Relaxed structures: Sr5Mn5O13

In Sr5Mn5O13, every Sr atom was replaced by Ca or Ba. Each began in the structure of Sr5Mn5O13, and the atoms and the lattice relaxed within its symmetry.

Sr5Mn5O13 (P4/m), spin-polarized, not the ground state, relaxed in r2SCAN:
{"group": "P4/m", "cell": {"a": 8.623, "c": 3.812}, "sites": [["Mn", "1d", 0.5, 0.5, 0.5], ["Mn", "4k", 0.1, 0.6984, 0.5], ["O", "1c", 0.5, 0.5, 0], ["O", "4j", 0.0854, 0.6663, 0], ["O", "4k", 0.0985, 0.211, 0.5], ["O", "4k", 0.2893, 0.576, 0.5], ["Sr", "1a", 0, 0, 0], ["Sr", "4j", 0.2175, 0.3876, 0]]}

Sr5Mn5O13 (P4/m), spin-polarized, not the ground state, relaxed in PBEsol:
{"group": "P4/m", "cell": {"a": 8.567, "c": 3.786}, "sites": [["Mn", "1d", 0.5, 0.5, 0.5], ["Mn", "4k", 0.0999, 0.6989, 0.5], ["O", "1c", 0.5, 0.5, 0], ["O", "4j", 0.0837, 0.6664, 0], ["O", "4k", 0.1002, 0.2094, 0.5], ["O", "4k", 0.2879, 0.576, 0.5], ["Sr", "1a", 0, 0, 0], ["Sr", "4j", 0.2173, 0.3881, 0]]}

Ca5Mn5O13 (P4/m), spin-polarized, not the ground state, unstable to distortion according to a learned potential, relaxed in PBEsol:
{"group": "P4/m", "cell": {"a": 8.255, "c": 3.761}, "sites": [["Ca", "1a", 0, 0, 0], ["Ca", "4j", 0.2174, 0.3818, 0], ["Mn", "1d", 0.5, 0.5, 0.5], ["Mn", "4k", 0.0925, 0.6866, 0.5], ["O", "1c", 0.5, 0.5, 0], ["O", "4j", 0.0781, 0.661, 0], ["O", "4k", 0.1096, 0.2099, 0.5], ["O", "4k", 0.2734, 0.5447, 0.5]]}

Ba5Mn5O13 (P4/m), spin-polarized, relaxed in PBEsol:
{"group": "P4/m", "cell": {"a": 8.901, "c": 3.856}, "sites": [["Ba", "1a", 0, 0, 0], ["Ba", "4j", 0.2082, 0.4001, 0], ["Mn", "1d", 0.5, 0.5, 0.5], ["Mn", "4k", 0.1128, 0.7151, 0.5], ["O", "1c", 0.5, 0.5, 0], ["O", "4j", 0.0967, 0.6838, 0], ["O", "4k", 0.088, 0.2115, 0.5], ["O", "4k", 0.2993, 0.5971, 0.5]]}

Ba5Mn5O13 (P4/m), held on the lattice of Sr5Mn5O13, spin-polarized, relaxed in r2SCAN:
{"group": "P4/m", "cell": {"a": 8.624, "c": 3.813}, "sites": [["Ba", "1a", 0, 0, 0], ["Ba", "4j", 0.2071, 0.3957, 0], ["Mn", "1d", 0.5, 0.5, 0.5], ["Mn", "4k", 0.1074, 0.7068, 0.5], ["O", "1c", 0.5, 0.5, 0], ["O", "4j", 0.0936, 0.6801, 0], ["O", "4k", 0.091, 0.2113, 0.5], ["O", "4k", 0.2981, 0.592, 0.5]]}

Ba5Mn5O13 (P4/m), held on the lattice of Sr5Mn5O13, spin-polarized, relaxed in PBEsol:
{"group": "P4/m", "cell": {"a": 8.567, "c": 3.786}, "sites": [["Ba", "1a", 0, 0, 0], ["Ba", "4j", 0.2075, 0.3957, 0], ["Mn", "1d", 0.5, 0.5, 0.5], ["Mn", "4k", 0.1068, 0.7068, 0.5], ["O", "1c", 0.5, 0.5, 0], ["O", "4j", 0.092, 0.6797, 0], ["O", "4k", 0.093, 0.2097, 0.5], ["O", "4k", 0.2967, 0.592, 0.5]]}
